Tetragonal Mn7Fe from first principles

This crystal was modelled from V7Ru (I4/mmm) by replacing V by Mn, then replacing Ru by Fe.

How was it computed?
PBEsol: plane-wave DFT (VASP), gave the structure
SevenNet-0: machine-learned potential, relaxed for itself
r2SCAN: meta-GGA DFT (VASP), at the PBEsol geometry

Computing times, on virtual CPUs of a shared AMD EPYC server
Method | k-points | One run
PBEsol (VASP) | 11×11×11 | 4.4 min on 8 CPUs
r2SCAN (VASP) | 11×11×11 | 8.1 min on 16 CPUs
SevenNet-0 | n/a | under 1 s on 1 CPU
One run is the wall time to compute the 8-atom cell from scratch, at fixed geometry with those k-points, plus any analysis of its bands, orbitals and charges, which differs between methods.

The formation energy's elemental references include antiferromagnetic fcc Mn. The density of states is a broadened average over interpolated bands, and can be 20% or more from the value at the Fermi level itself. Bulk Mn7Fe was computed with one antiparallel order, which can lower its symmetry. At its relaxed geometry under PBEsol, the parallel order ends about 20 meV per magnetic atom higher, and no other order was tried.

Where are the atoms?
The crystal is tetragonal (I4/mmm). Its primitive cell in extended XYZ format, in Å:
8
Lattice="0 -3.4979 0 -3.4979 0 0 1.749 -1.749 -6.8849" pbc="T T T"
Mn 0 0 0
Mn -1.749 -1.749 -3.452
Mn 0 -3.498 -3.433
Mn -1.749 -3.498 -5.166
Mn 0 -1.749 -1.719
Mn 0 -1.749 -5.166
Mn -1.749 -3.498 -1.719
Fe -1.749 -1.749 0

What does the calculation predict?
Property | PBEsol | SevenNet-0 | r2SCAN
Formation energy (eV/atom) | −0.010 | 0.001 | n/a
Spin moment per atom (μB) | 0.04 | n/a | 0.05
Volume per atom (Å³) | 10.53 | 10.79 | n/a
Bulk modulus (GPa) | n/a | 226 | n/a
Density of states at E_F (states/eV per atom) | 1.33 | n/a | 0.88

It has no band gap in PBEsol, and the states at the Fermi level are mainly Mn d.

What is known of its stability?
At 0 K, SevenNet-0 finds no imaginary vibration in a supercell of 32 atoms.